Relaxed structures from a DFT study of interstitial W in ZrO2 (P21/c)

They can include metastable forms and reference structures, such as a clean host or a free molecule. Learned potentials proposed many of the starting structures, and made any amorphous part.

A periodic cell (O48WZr24, charge +4), relaxed in r2SCAN:
73
Lattice="6.0144 -5.2253 -5.2696 6.0144 5.2253 -5.2696 3.4302 0 10.5104" pbc="T T T"
O 8.469 0.818 -7.034
Zr 10.174 -0.261 -6.761
Zr 7.333 2.379 -6.426
O 9.043 -1.831 -6.11
O 10.952 1.196 -5.349
O 6.672 4.181 -5.272
O 11.388 -1.355 -5.19
O 6.249 -1.198 -5.204
O 8.045 -3.481 -4.393
O 8.157 1.827 -4.442
Zr 9.993 2.647 -4.163
Zr 9.867 -2.38 -4.125
Zr 7.025 0.257 -3.79
Zr 12.116 0.149 -3.744
Zr 6.595 -4.927 -3.576
O 8.731 -0.821 -3.517
O 5.184 -3.805 -2.653
O 5.391 1.343 -2.724
O 10.541 1.295 -2.732
O 6.002 -1.42 -2.629
O 5.796 3.882 -2.556
O 11.027 -1.357 -2.526
O 7.641 -4.444 -1.84
O 7.655 0.813 -1.813
O 12.845 0.844 -1.827
Zr 4.59 -0.299 -1.707
O 2.37 0.792 -1.686
Zr 14.581 -0.177 -1.594
Zr 9.42 -0.227 -1.528
Zr 6.552 -2.865 -1.078
Zr 6.583 2.447 -1.143
O 8.288 -1.808 -0.865
O 3.14 -1.747 -0.888
O 8.268 3.446 -0.941
O 10.047 1.264 -0.133
W 2.585 -0.001 -0.005
O 4.498 1.033 -0.001
O 5.494 -1.335 0.057
O 10.584 -1.264 0.092
O 7.263 -3.509 0.818
O 7.1 1.761 0.754
O 12.344 1.807 0.823
Zr 8.97 -2.381 1.08
Zr 8.968 2.787 1.063
Zr 11.213 0.226 1.486
Zr 6.048 0.175 1.554
O 2.797 -0.798 1.674
O 7.785 -0.845 1.785
O 12.98 -0.812 1.771
O 7.827 4.334 1.774
O 9.657 -3.858 2.507
O 9.605 1.355 2.485
O 4.474 1.358 2.568
O 4.957 -1.369 2.721
O 10.089 -1.296 2.69
O 10.143 3.866 2.662
O 6.789 0.889 3.453
Zr 8.513 -0.152 3.702
Zr 3.454 -0.17 3.755
Zr 5.645 -2.846 4.148
Zr 10.637 -2.65 4.121
Zr 5.651 2.436 4.168
O 7.352 -1.718 4.41
O 7.513 3.463 4.472
O 9.242 1.351 5.148
O 9.122 -3.891 5.17
O 4.088 1.264 5.155
O 4.515 -1.264 5.344
O 6.354 1.777 6.17
Zr 8.065 -2.36 6.305
Zr 8.04 2.779 6.367
Zr 5.148 0.172 6.743
O 6.974 -0.784 7.07

A periodic cell (O48WZr24, charge +2), relaxed in r2SCAN:
73
Lattice="6.0144 -5.2253 -5.2696 6.0144 5.2253 -5.2696 3.4302 0 10.5104" pbc="T T T"
O 8.631 0.993 -7.218
Zr 10.321 -0.194 -6.961
Zr 7.345 -2.812 -6.365
Zr 7.376 2.37 -6.414
O 8.944 -1.435 -5.827
O 10.951 1.315 -5.43
O 11.325 -1.206 -5.181
O 6.268 3.921 -5.157
O 6.197 -1.293 -5.133
O 8.155 -3.667 -4.594
O 8.305 1.44 -4.509
W 9.742 -0.035 -4.318
Zr 9.823 -2.636 -4.175
Zr 6.775 0.16 -3.699
Zr 12.3 0.259 -3.731
O 8.367 -1.156 -3.258
O 10.496 1.348 -2.855
O 5.392 -3.894 -2.803
O 5.306 1.329 -2.755
O 10.792 -1.209 -2.723
O 5.853 3.85 -2.565
O 5.758 -1.34 -2.492
O 7.744 -4.267 -1.898
O 12.898 0.92 -1.858
O 2.6 1.029 -1.906
O 7.686 0.958 -1.897
Zr 4.209 -0.212 -1.523
Zr 9.331 -0.225 -1.478
Zr 14.615 -0.235 -1.523
Zr 6.537 -2.814 -1.13
Zr 6.508 2.407 -1.111
O 8.172 3.563 -0.759
O 2.999 -1.662 -0.721
O 8.156 -1.64 -0.7
O 4.949 1.266 -0.127
O 10.074 1.272 -0.147
O 10.572 -1.286 0.055
O 5.402 -1.246 0.119
O 7.343 -3.486 0.73
O 12.429 1.662 0.721
O 7.286 1.706 0.761
Zr 9.03 -2.39 1.107
Zr 3.879 -2.272 1.108
Zr 9.017 2.804 1.089
Zr 0.91 0.186 1.505
Zr 6.141 0.211 1.532
Zr 11.211 0.21 1.486
O 12.868 -1.011 1.834
O 2.596 -0.955 1.892
O 7.8 -0.922 1.865
O 7.841 4.261 1.877
O 9.658 -3.896 2.507
O 9.663 1.32 2.495
O 4.564 1.309 2.564
O 4.976 -1.334 2.75
O 10.143 -1.333 2.737
O 10.17 3.866 2.745
O 6.9 0.936 3.395
Zr 8.552 -0.227 3.733
Zr 3.397 -0.223 3.762
Zr 5.651 -2.834 4.139
Zr 5.656 2.38 4.155
O 7.311 -1.695 4.469
O 7.325 3.542 4.457
O 9.226 -3.951 5.109
O 4.067 1.278 5.147
O 9.276 1.275 5.14
O 4.539 -1.283 5.37
O 6.436 1.649 5.952
Zr 8.07 -2.412 6.348
Zr 8.113 2.805 6.32
Zr 5.201 0.219 6.77
O 6.875 -0.933 7.118

A periodic cell (O48WZr24), relaxed in r2SCAN:
73
Lattice="6.0144 -5.2253 -5.2696 6.0144 5.2253 -5.2696 3.4302 0 10.5104" pbc="T T T"
O 8.59 1 -7.224
Zr 10.316 -0.161 -6.978
Zr 7.361 -2.809 -6.354
Zr 7.364 2.385 -6.398
O 8.933 -1.47 -5.91
O 10.927 1.378 -5.491
O 11.277 -1.189 -5.174
O 6.294 3.948 -5.162
O 6.202 -1.301 -5.141
O 8.18 -3.602 -4.556
W 9.585 0.088 -4.512
O 8.152 1.697 -4.416
Zr 9.883 -2.52 -4.117
Zr 6.868 0.143 -3.691
Zr 12.141 0.185 -3.695
O 8.408 -1.215 -3.284
O 10.443 1.369 -2.872
O 5.411 -3.879 -2.831
O 5.325 1.337 -2.737
O 5.877 3.851 -2.566
O 5.76 -1.354 -2.492
O 11.095 -1.449 -2.441
O 7.721 -4.307 -1.859
O 2.575 0.98 -1.867
O 7.681 0.857 -1.825
O 12.831 0.86 -1.81
Zr 9.448 -0.294 -1.604
Zr 4.241 -0.198 -1.53
Zr 14.591 -0.236 -1.536
Zr 6.539 -2.815 -1.118
Zr 6.52 2.37 -1.137
O 3.026 -1.661 -0.769
O 8.201 3.512 -0.806
O 8.211 -1.711 -0.746
O 10.073 1.25 -0.171
O 4.936 1.294 -0.123
O 10.562 -1.3 0.107
O 5.423 -1.204 0.105
O 12.403 1.704 0.745
O 7.254 -3.498 0.797
O 7.249 1.751 0.793
Zr 8.985 -2.403 1.103
Zr 3.874 -2.264 1.09
Zr 9 2.814 1.082
Zr 0.941 0.214 1.491
Zr 6.123 0.22 1.531
Zr 11.189 0.21 1.468
O 12.901 -0.954 1.769
O 7.802 -0.898 1.834
O 7.838 4.296 1.837
O 2.641 -0.879 1.861
O 9.644 -3.891 2.509
O 9.632 1.33 2.482
O 4.534 1.271 2.56
O 4.993 -1.341 2.747
O 10.135 -1.334 2.736
O 10.159 3.871 2.736
O 6.876 0.879 3.424
Zr 8.563 -0.232 3.733
Zr 3.403 -0.221 3.754
Zr 5.637 -2.836 4.141
Zr 5.669 2.349 4.184
O 7.331 -1.729 4.437
O 7.407 3.466 4.446
O 9.228 -3.954 5.103
O 9.251 1.258 5.119
O 4.06 1.254 5.167
O 4.544 -1.285 5.367
O 6.438 1.676 6.056
Zr 8.08 -2.4 6.344
Zr 8.148 2.803 6.331
Zr 5.197 0.225 6.786
O 6.894 -0.907 7.091

A periodic cell (O48WZr24, charge +6), relaxed in r2SCAN:
73
Lattice="6.0144 -5.2253 -5.2696 6.0144 5.2253 -5.2696 3.4302 0 10.5104" pbc="T T T"
Zr 10.58 -0.226 -7.318
O 8.592 0.756 -6.75
O 9.029 -1.461 -5.959
O 10.746 1.308 -5.599
O 6.282 3.944 -5.188
O 6.257 -1.25 -5.134
O 11.112 -1.029 -5.083
W 9.284 0.174 -4.985
O 8.165 -3.446 -4.503
O 8.141 1.568 -4.451
Zr 9.95 -2.636 -4.099
Zr 12.228 0.182 -3.702
O 8.598 -0.878 -3.568
Zr 6.609 0.162 -3.621
O 10.264 1.022 -3.22
O 5.474 -3.889 -2.87
O 5.245 1.332 -2.703
O 5.964 3.76 -2.623
O 10.909 -1.461 -2.519
O 5.775 -1.361 -2.493
O 7.689 -4.374 -1.869
O 7.674 0.828 -1.893
O 12.698 0.85 -1.814
O 2.509 0.951 -1.801
Zr 9.46 -0.25 -1.522
Zr 4.162 -0.205 -1.492
Zr 14.548 -0.213 -1.511
Zr 6.584 -2.816 -1.148
Zr 6.595 2.293 -1.121
O 8.239 -1.74 -0.887
O 8.173 3.516 -0.76
O 2.997 -1.706 -0.722
O 10.094 1.253 -0.199
O 4.949 1.32 -0.101
O 5.408 -1.251 0.108
O 10.537 -1.289 0.094
O 7.178 -3.483 0.753
O 7.295 1.682 0.775
O 12.396 1.714 0.941
Zr 8.992 -2.442 1.082
Zr 3.928 -2.25 1.128
Zr 9.003 2.81 1.103
Zr 11.142 0.146 1.447
Zr 1.063 0.221 1.412
Zr 6.174 0.17 1.542
O 12.922 -0.919 1.735
O 2.679 -0.908 1.847
O 7.835 -0.939 1.837
O 7.799 4.284 1.859
O 9.591 -3.883 2.507
O 4.544 1.191 2.541
O 9.745 1.326 2.51
O 10.169 -1.344 2.716
O 10.105 3.896 2.737
O 4.986 -1.497 2.778
O 6.893 0.871 3.416
Zr 8.585 -0.219 3.717
Zr 3.399 -0.251 3.784
Zr 10.719 -2.817 4.114
Zr 10.73 2.489 4.106
Zr 5.644 2.335 4.15
Zr 5.709 -2.77 4.284
O 7.353 3.476 4.428
O 7.388 -1.727 4.497
O 9.234 -3.943 5.103
O 4.038 1.25 5.15
O 9.231 1.282 5.162
O 4.536 -1.289 5.402
O 6.383 1.696 6.045
Zr 8.1 2.74 6.247
Zr 8.09 -2.381 6.361
Zr 5.181 0.224 6.795
O 6.913 -0.877 7.124

A periodic cell (O48WZr24, charge +1, atomic moments summing to 0.9 μB), relaxed in r2SCAN:
73
Lattice="6.0144 -5.2253 -5.2696 6.0144 5.2253 -5.2696 3.4302 0 10.5104" pbc="T T T"
O 8.602 0.983 -7.185
Zr 10.343 -0.182 -6.988
Zr 7.357 -2.812 -6.36
Zr 7.364 2.389 -6.401
O 8.942 -1.475 -5.905
O 10.939 1.371 -5.491
O 11.283 -1.188 -5.153
O 6.282 3.939 -5.165
O 6.207 -1.297 -5.132
O 8.171 -3.61 -4.561
W 9.598 0.078 -4.534
O 8.168 1.663 -4.407
Zr 9.86 -2.553 -4.138
Zr 6.844 0.148 -3.693
Zr 12.192 0.214 -3.72
O 8.446 -1.166 -3.276
O 10.434 1.296 -2.897
O 5.413 -3.886 -2.831
O 5.328 1.331 -2.746
O 5.886 3.839 -2.569
O 5.77 -1.352 -2.496
O 10.964 -1.378 -2.487
O 7.724 -4.303 -1.865
O 2.582 0.991 -1.878
O 7.685 0.866 -1.83
O 12.837 0.874 -1.832
Zr 9.405 -0.281 -1.489
Zr 4.234 -0.2 -1.53
Zr 14.597 -0.234 -1.534
Zr 6.535 -2.818 -1.129
Zr 6.525 2.37 -1.131
O 3.023 -1.664 -0.759
O 8.196 3.522 -0.796
O 8.2 -1.701 -0.73
O 10.076 1.259 -0.159
O 4.941 1.291 -0.127
O 10.556 -1.29 0.121
O 5.42 -1.213 0.105
O 7.273 -3.492 0.782
O 7.262 1.738 0.788
O 12.41 1.696 0.753
Zr 9 -2.407 1.121
Zr 3.874 -2.267 1.092
Zr 9.006 2.816 1.087
Zr 0.939 0.201 1.489
Zr 6.128 0.216 1.529
Zr 11.203 0.212 1.495
O 12.899 -0.967 1.782
O 7.804 -0.902 1.84
O 7.831 4.297 1.841
O 2.642 -0.887 1.861
O 9.647 -3.896 2.506
O 9.645 1.331 2.49
O 4.539 1.278 2.55
O 4.987 -1.367 2.745
O 10.133 -1.335 2.746
O 10.156 3.873 2.735
O 6.87 0.894 3.419
Zr 8.555 -0.225 3.735
Zr 3.405 -0.221 3.754
Zr 5.649 -2.835 4.147
Zr 5.656 2.377 4.156
O 7.33 -1.726 4.446
O 7.378 3.49 4.438
O 9.228 -3.955 5.1
O 9.253 1.261 5.122
O 4.062 1.268 5.154
O 4.544 -1.282 5.367
O 6.429 1.679 6.019
Zr 8.084 -2.404 6.346
Zr 8.136 2.795 6.321
Zr 5.206 0.227 6.774
O 6.897 -0.909 7.094

A periodic cell (O48WZr24, charge +3, atomic moments summing to 0.9 μB), relaxed in r2SCAN:
73
Lattice="6.0144 -5.2253 -5.2696 6.0144 5.2253 -5.2696 3.4302 0 10.5104" pbc="T T T"
O 8.473 0.822 -7.05
Zr 10.189 -0.242 -6.761
O 9.051 -1.798 -6.094
O 10.937 1.217 -5.341
O 6.636 4.142 -5.26
O 11.399 -1.329 -5.179
O 6.263 -1.22 -5.211
O 8.15 1.796 -4.458
O 8.065 -3.465 -4.388
Zr 9.951 2.698 -4.162
Zr 9.875 -2.373 -4.128
Zr 7.012 0.24 -3.791
Zr 12.11 0.176 -3.742
Zr 6.678 -4.972 -3.541
O 8.727 -0.824 -3.501
O 5.214 -3.82 -2.654
O 10.532 1.317 -2.732
O 5.407 1.351 -2.75
O 5.97 -1.406 -2.627
O 11.027 -1.351 -2.524
O 5.779 3.872 -2.531
O 7.642 -4.413 -1.776
O 2.526 0.85 -1.783
O 7.656 0.82 -1.81
O 12.839 0.837 -1.817
Zr 4.506 -0.254 -1.739
Zr 14.592 -0.179 -1.585
Zr 9.416 -0.225 -1.527
Zr 6.517 -2.835 -1.074
Zr 6.56 2.43 -1.128
O 3.121 -1.764 -0.895
O 8.275 -1.792 -0.854
O 8.249 3.443 -0.908
O 10.046 1.264 -0.131
W 2.587 -0.001 -0.008
O 4.547 1.08 -0.02
O 5.469 -1.316 0.058
O 10.584 -1.266 0.09
O 7.248 -3.48 0.84
O 7.108 1.766 0.773
O 12.354 1.791 0.813
Zr 8.972 -2.384 1.08
Zr 8.965 2.8 1.069
Zr 6.039 0.177 1.545
Zr 11.214 0.223 1.485
O 2.645 -0.851 1.769
O 7.791 -0.839 1.776
O 12.975 -0.822 1.768
O 7.828 4.35 1.774
O 9.666 -3.873 2.518
O 9.603 1.349 2.483
O 4.465 1.355 2.564
O 4.949 -1.354 2.711
O 10.098 -1.319 2.691
O 10.151 3.869 2.665
O 6.788 0.873 3.455
Zr 8.52 -0.178 3.701
Zr 3.433 -0.182 3.755
Zr 5.643 -2.843 4.148
Zr 10.679 -2.7 4.12
Zr 10.755 2.371 4.087
Zr 5.652 2.424 4.161
O 7.367 -1.748 4.389
O 7.507 3.458 4.455
O 9.231 1.327 5.138
O 9.148 -3.911 5.17
O 4.087 1.264 5.159
O 4.516 -1.265 5.34
O 6.369 1.78 6.137
Zr 8.099 -2.394 6.302
Zr 8.058 2.796 6.356
Zr 5.17 0.182 6.744
O 6.974 -0.815 7.005

A periodic cell (O48WZr24, charge +5, atomic moments summing to 0.9 μB), relaxed in r2SCAN:
73
Lattice="6.0144 -5.2253 -5.2696 6.0144 5.2253 -5.2696 3.4302 0 10.5104" pbc="T T T"
Zr 10.524 -0.248 -7.207
O 8.604 0.775 -6.781
Zr 7.308 -2.818 -6.373
O 9.018 -1.516 -5.951
O 10.812 1.342 -5.534
O 6.279 3.943 -5.201
O 6.252 -1.256 -5.126
O 11.181 -1.072 -5.129
W 9.316 0.19 -4.975
O 8.159 -3.499 -4.49
O 8.121 1.602 -4.478
Zr 9.923 -2.618 -4.113
Zr 12.218 0.185 -3.723
O 8.591 -0.918 -3.559
Zr 6.63 0.169 -3.628
O 10.248 1.026 -3.207
O 5.445 -3.901 -2.839
O 5.248 1.332 -2.711
O 5.953 3.764 -2.627
O 10.916 -1.453 -2.532
O 5.782 -1.359 -2.492
O 7.66 0.832 -1.877
O 7.682 -4.377 -1.847
O 12.699 0.848 -1.825
O 2.513 0.947 -1.808
Zr 9.443 -0.255 -1.531
Zr 4.171 -0.202 -1.495
Zr 14.553 -0.213 -1.527
Zr 6.57 -2.825 -1.142
Zr 6.574 2.318 -1.122
O 8.239 -1.743 -0.875
O 8.194 3.497 -0.778
O 3.006 -1.702 -0.739
O 10.091 1.251 -0.204
O 4.944 1.315 -0.106
O 10.544 -1.284 0.093
O 5.409 -1.238 0.112
O 7.202 -3.48 0.767
O 7.28 1.707 0.79
O 12.384 1.728 0.928
Zr 8.997 -2.437 1.086
Zr 3.911 -2.243 1.121
Zr 9.009 2.809 1.095
Zr 1.01 0.204 1.439
Zr 11.164 0.143 1.461
Zr 6.168 0.181 1.537
O 12.937 -0.91 1.728
O 2.669 -0.894 1.844
O 7.839 -0.925 1.83
O 7.809 4.303 1.835
O 9.6 -3.883 2.508
O 4.538 1.201 2.535
O 9.74 1.324 2.506
O 10.17 -1.346 2.724
O 10.108 3.893 2.725
O 4.983 -1.493 2.771
O 6.88 0.858 3.426
Zr 8.584 -0.225 3.72
Zr 3.396 -0.245 3.776
Zr 5.646 2.341 4.144
Zr 10.736 2.47 4.101
Zr 5.707 -2.776 4.274
O 7.359 3.472 4.41
O 7.393 -1.74 4.49
O 9.222 -3.948 5.11
O 4.042 1.254 5.147
O 9.221 1.278 5.155
O 4.542 -1.283 5.393
O 6.383 1.709 6.043
Zr 8.104 2.762 6.255
Zr 8.096 -2.397 6.372
Zr 5.189 0.227 6.791
O 6.921 -0.873 7.112

A periodic cell (O48WZr24, charge +6), relaxed in r2SCAN:
73
Lattice="6.0144 -5.2253 -5.2696 6.0144 5.2253 -5.2696 3.4302 0 10.5104" pbc="T T T"
Zr 10.602 -0.266 -7.29
O 8.572 0.79 -6.767
O 9.03 -1.418 -5.971
O 10.746 1.267 -5.596
O 6.241 -1.23 -5.153
O 11.209 -1.112 -5.179
O 6.262 3.971 -5.232
W 9.23 0.227 -5.001
O 8.146 -3.409 -4.515
O 8.094 1.598 -4.468
Zr 9.948 -2.613 -4.138
Zr 12.202 0.173 -3.756
O 8.573 -0.848 -3.594
Zr 6.565 0.175 -3.63
O 10.229 1.04 -3.253
O 5.436 -3.893 -2.879
O 5.211 1.357 -2.717
O 5.984 3.765 -2.683
O 10.893 -1.43 -2.565
O 5.752 -1.355 -2.511
O 7.649 -4.388 -1.878
O 7.635 0.827 -1.901
O 12.673 0.859 -1.861
O 2.486 0.962 -1.815
Zr 14.527 -0.188 -1.553
Zr 4.138 -0.197 -1.514
Zr 9.432 -0.228 -1.547
Zr 6.573 -2.807 -1.171
Zr 6.567 2.321 -1.128
O 8.235 -1.745 -0.925
O 2.988 -1.711 -0.753
O 8.193 3.493 -0.816
O 10.08 1.266 -0.229
O 4.927 1.3 -0.116
O 5.398 -1.253 0.084
O 10.522 -1.272 0.068
O 7.155 -3.465 0.732
O 7.264 1.717 0.769
O 12.38 1.725 0.902
Zr 8.972 -2.429 1.059
Zr 3.914 -2.219 1.108
Zr 8.996 2.819 1.066
Zr 1.036 0.243 1.383
Zr 11.143 0.155 1.434
Zr 6.157 0.187 1.521
O 2.685 -0.853 1.796
O 7.828 -0.91 1.8
O 12.912 -0.92 1.754
O 7.799 4.317 1.808
O 9.578 -3.863 2.484
O 4.525 1.221 2.52
O 9.733 1.338 2.478
O 4.975 -1.473 2.749
O 10.154 -1.329 2.696
O 10.087 3.912 2.698
O 6.867 0.879 3.4
Zr 8.566 -0.202 3.695
Zr 3.383 -0.232 3.758
Zr 10.705 -2.794 4.095
Zr 5.622 2.356 4.123
Zr 10.703 2.51 4.067
Zr 5.698 -2.759 4.251
O 7.326 3.506 4.398
O 7.385 -1.729 4.461
O 9.219 -3.921 5.079
O 4.017 1.267 5.125
O 9.205 1.301 5.133
O 4.532 -1.269 5.371
O 6.362 1.721 6.015
Zr 8.082 2.766 6.212
Zr 8.074 -2.38 6.34
Zr 5.169 0.241 6.765
O 6.903 -0.855 7.089

A periodic cell (O48WZr24, charge +6), relaxed in r2SCAN:
73
Lattice="6.0144 -5.2253 -5.2696 6.0144 5.2253 -5.2696 3.4302 0 10.5104" pbc="T T T"
O 8.586 0.745 -7.104
Zr 10.401 -0.043 -6.744
Zr 7.471 2.319 -6.475
O 8.984 -1.816 -6.184
O 10.974 1.338 -5.337
O 6.43 4.029 -5.305
O 11.323 -1.24 -5.181
O 6.173 -1.288 -5.093
O 8.048 -3.462 -4.48
O 8.075 1.751 -4.463
Zr 9.846 -2.428 -4.137
Zr 9.833 2.8 -4.103
Zr 7.004 0.167 -3.757
Zr 12.066 0.212 -3.742
O 8.666 -0.89 -3.525
O 5.181 1.396 -2.882
O 5.359 -3.913 -2.695
O 10.462 1.306 -2.733
O 5.78 3.817 -2.552
O 5.835 -1.372 -2.501
O 10.946 -1.377 -2.528
W 3.591 2.297 -2.297
O 7.58 0.822 -1.856
O 7.707 -4.365 -1.816
O 12.803 0.84 -1.849
O 2.467 0.937 -1.771
Zr 14.526 -0.205 -1.659
Zr 4.344 -0.447 -1.472
Zr 9.396 -0.217 -1.53
Zr 6.594 -2.836 -1.069
Zr 11.62 2.33 -1.1
Zr 6.608 2.434 -1.102
O 3.134 -1.833 -0.816
O 8.27 -1.749 -0.796
O 8.253 3.464 -0.807
O 4.617 1.525 -0.575
O 10.013 1.204 -0.101
O 10.595 -1.325 0.112
O 5.411 -1.183 0.158
O 7.289 -3.519 0.818
O 12.357 1.616 0.842
O 7.078 1.723 0.796
Zr 8.999 -2.45 1.108
Zr 8.94 2.75 1.108
Zr 11.14 0.138 1.514
Zr 0.973 0.232 1.568
Zr 6.138 0.114 1.655
O 2.646 -0.89 1.834
O 7.753 4.284 1.795
O 7.829 -0.908 1.865
O 12.931 -1.264 1.975
O 4.503 1.311 2.448
O 9.622 -3.955 2.542
O 9.652 1.26 2.493
O 10.12 3.812 2.671
O 4.978 -1.387 2.775
O 10.106 -1.428 2.773
O 6.797 0.852 3.577
Zr 3.424 -0.243 3.734
Zr 8.505 -0.26 3.754
Zr 5.561 2.426 4.109
Zr 10.394 -2.832 4.315
O 7.35 -1.813 4.484
O 7.328 3.495 4.451
O 9.279 1.254 5.062
O 9.054 -4.029 5.217
O 4.154 1.235 5.156
O 4.509 -1.343 5.367
Zr 8.457 2.879 5.939
Zr 7.991 -2.448 6.416
O 6.406 1.769 6.441
Zr 5.105 0.049 6.742
O 6.86 -0.919 7.157

A periodic cell (O48WZr24, charge +5, atomic moments summing to 0.9 μB), relaxed in r2SCAN:
73
Lattice="6.0144 -5.2253 -5.2696 6.0144 5.2253 -5.2696 3.4302 0 10.5104" pbc="T T T"
O 8.549 0.928 -7.052
Zr 10.253 -0.212 -6.792
Zr 7.334 -2.76 -6.314
Zr 7.368 2.484 -6.34
O 9.063 -1.747 -6.081
O 10.934 1.268 -5.358
O 11.363 -1.298 -5.185
O 6.226 -1.233 -5.153
O 6.281 3.987 -5.131
O 8.065 -3.494 -4.426
O 8.093 1.781 -4.432
Zr 9.786 -2.45 -4.171
Zr 9.821 2.793 -4.199
Zr 4.733 -2.433 -4.118
Zr 11.893 0.055 -3.756
Zr 6.901 0.248 -3.72
O 8.604 -0.894 -3.458
O 5.363 -3.863 -2.72
O 10.373 1.284 -2.687
O 5.291 1.366 -2.731
O 10.947 -1.408 -2.576
O 5.778 -1.329 -2.523
O 5.848 3.893 -2.512
O 2.344 0.874 -1.864
O 7.593 0.825 -1.781
O 12.723 0.953 -1.781
O 7.614 -4.359 -1.7
Zr 9.318 -0.236 -1.592
Zr 4.221 -0.159 -1.533
Zr 14.573 -0.212 -1.48
Zr 6.409 -2.757 -1.125
Zr 6.461 2.404 -1.118
Zr 11.223 2.319 -0.869
O 8.247 -1.803 -0.78
O 3.078 -1.701 -0.821
O 8.228 3.439 -0.807
O 4.86 1.273 -0.113
O 10.731 -1.162 -0.018
O 9.853 1.199 0.017
O 5.395 -1.233 0.07
O 12.339 1.836 0.78
O 7.09 -3.382 0.949
Zr 9.366 -2.288 0.87
O 7.146 1.797 0.89
Zr 8.831 2.899 1.176
Zr 6.012 0.247 1.476
Zr 0.907 0.192 1.558
Zr 11.265 0.269 1.592
O 7.863 -0.919 1.776
O 12.993 -0.789 1.779
O 7.716 4.478 1.817
O 2.785 -0.843 1.891
O 4.509 1.251 2.545
O 9.148 -3.549 2.636
W 7.286 -2.594 2.63
O 5.434 -1.648 2.628
O 9.637 1.442 2.576
O 10.212 -1.249 2.687
O 10.064 4.009 2.72
O 6.853 0.775 3.456
Zr 3.261 -0.143 3.778
Zr 8.693 -0.022 3.758
Zr 5.741 2.36 4.09
O 7.492 -1.821 4.316
O 7.425 3.462 4.379
O 9.177 -3.957 5.198
O 4.086 1.286 5.175
O 9.22 1.332 5.184
O 4.472 -1.253 5.359
O 6.334 1.829 6.08
Zr 8.109 2.856 6.386
Zr 5.297 0.175 6.757
O 6.96 -0.828 6.96

A periodic cell (O48WZr24, charge +4), relaxed in r2SCAN:
73
Lattice="6.0144 -5.2253 -5.2696 6.0144 5.2253 -5.2696 3.4302 0 10.5104" pbc="T T T"
O 8.525 0.96 -7.068
Zr 10.195 -0.173 -6.751
Zr 7.311 -2.75 -6.391
Zr 7.318 2.422 -6.345
O 9.032 -1.686 -6.016
O 10.949 1.334 -5.361
O 6.278 -1.259 -5.196
O 11.422 -1.208 -5.142
O 6.251 3.992 -5.108
O 8.108 -3.572 -4.471
O 8.153 1.714 -4.475
Zr 9.906 -2.225 -4.14
Zr 9.896 2.659 -4.105
Zr 6.99 0.217 -3.797
Zr 12.166 0.216 -3.722
Zr 6.655 -5.021 -3.612
O 8.683 -0.854 -3.42
O 5.443 1.366 -2.813
O 5.248 -3.868 -2.7
O 10.546 1.242 -2.719
O 5.959 -1.441 -2.619
O 10.994 -1.465 -2.489
O 5.786 3.9 -2.475
Zr 4.474 -0.218 -1.852
O 7.647 -4.365 -1.842
O 7.68 0.868 -1.817
O 12.88 0.867 -1.819
Zr 9.409 -0.217 -1.487
Zr 14.593 -0.204 -1.535
O 2.587 0.797 -1.516
Zr 6.546 -2.857 -1.107
Zr 6.557 2.419 -1.124
O 8.238 3.5 -0.851
O 8.209 -1.72 -0.778
O 3.003 -1.542 -0.668
O 4.835 1.378 -0.214
O 10.056 1.278 -0.107
O 10.561 -1.256 0.131
O 5.217 -1.08 0.121
W 3.326 0.202 0.308
O 7.265 -3.473 0.82
O 12.393 1.742 0.789
O 7.21 1.769 0.793
Zr 9.01 -2.395 1.104
Zr 8.994 2.816 1.102
Zr 11.206 0.25 1.533
Zr 6.185 0.207 1.551
O 2.557 -0.933 1.753
O 7.816 -0.883 1.829
O 12.942 -0.842 1.843
O 7.839 4.341 1.834
O 4.228 1.064 2.103
O 9.734 -3.882 2.52
O 9.601 1.362 2.521
O 4.915 -1.415 2.746
O 10.112 -1.315 2.732
O 10.166 3.897 2.743
O 6.689 0.865 3.458
Zr 3.412 -0.232 3.748
Zr 8.542 -0.194 3.745
Zr 5.643 -2.857 4.155
Zr 5.701 2.465 4.276
O 7.367 -1.741 4.408
O 7.396 3.495 4.491
O 4.073 1.275 5.08
O 9.211 1.295 5.127
O 9.212 -3.929 5.167
O 4.532 -1.26 5.375
O 6.359 1.765 6.206
Zr 8.107 -2.424 6.281
Zr 8.097 2.85 6.39
Zr 5.167 0.16 6.753
O 6.929 -0.877 6.991
